Computed properties of Nb2Sn (Cmmm)

This crystal was built from Hf2Sn (Cmmm) by replacing Hf by Nb.

The geometry is from r2SCAN (our DFT code, 500 eV cutoff) under symmetry constraints. Values from the hybrid HSE06 (our DFT code), PBEsol (our DFT code) and the hybrid HISS+SOC (our DFT code) follow a separate relaxation.

Computing times, on virtual CPUs of a shared AMD EPYC server
Method | k-points | One run
r2SCAN (our DFT code) | 8×8×9 | 55 s on 1 CPU
PBEsol (our DFT code) | 8×8×9 | 31 s on 1 CPU
r2SCAN+rVV10 (our DFT code) | 8×8×9 | 32 s on 1 CPU
HISS+SOC (our DFT code) | 7×7×7 | 3.1 min on 16 CPUs
HSE06 (our DFT code) | 7×7×7 | 38 s on 4 CPUs
One run is the wall time to compute the 6-atom cell from scratch, at fixed geometry with those k-points, plus any analysis of its bands, orbitals and charges, which differs between methods.

HSE06 tends to make a metal's bands too wide and its moments too large, so a GGA is often nearer to measurement. HISS+SOC tends to make a metal's bands too wide and its moments too large, so a GGA is often nearer to measurement. HISS is a doubly range-separated hybrid on PBE, with exact exchange only at middle range. The density of states is a broadened average over interpolated bands, and can be 20% or more from the value at the Fermi level itself.

{"space_group": "Cmmm (No. 65)", "abc_angstrom": [4.456, 13.343, 3.841], "angles": [90, 90, 90], "sites": [["Sn", "4j", 0, 0.1575, 0.5], ["Nb", "2a", 0, 0, 0], ["Nb", "2c", 0, 0.5, 0.5], ["Nb", "4i", 0, 0.3249, 0]]}

At 0 K, r2SCAN finds no imaginary vibration at the zone centre.

Formation energy (eV/atom): r2SCAN gives −0.129, HSE06 gives −0.180, PBEsol gives −0.138
Volume per atom (Å³): r2SCAN gives 19.03, HSE06 gives 18.80, PBEsol gives 18.54, HISS+SOC gives 18.70
Bulk modulus (GPa): HSE06 gives 167, PBEsol gives 165, HISS+SOC gives 174
Density of states at E_F (states/eV per atom): r2SCAN gives 0.54, HSE06 gives 0.41, PBEsol gives 0.61, HISS+SOC gives 0.35
Shear modulus (GPa): HSE06 gives 63, PBEsol gives 63, HISS+SOC gives 67
Debye temperature from elasticity (K): HSE06 gives 334, PBEsol gives 333, HISS+SOC gives 343

It has no band gap in r2SCAN, and the states at the Fermi level are mainly Nb d. It has none in HISS+SOC or HSE06 either. The machine-learned potential SevenNet-0 disagrees on the shear modulus, giving 20 GPa. Local-orbital optB88-vdW in the program CP2K disagrees on the formation energy, giving 0.097 eV/atom.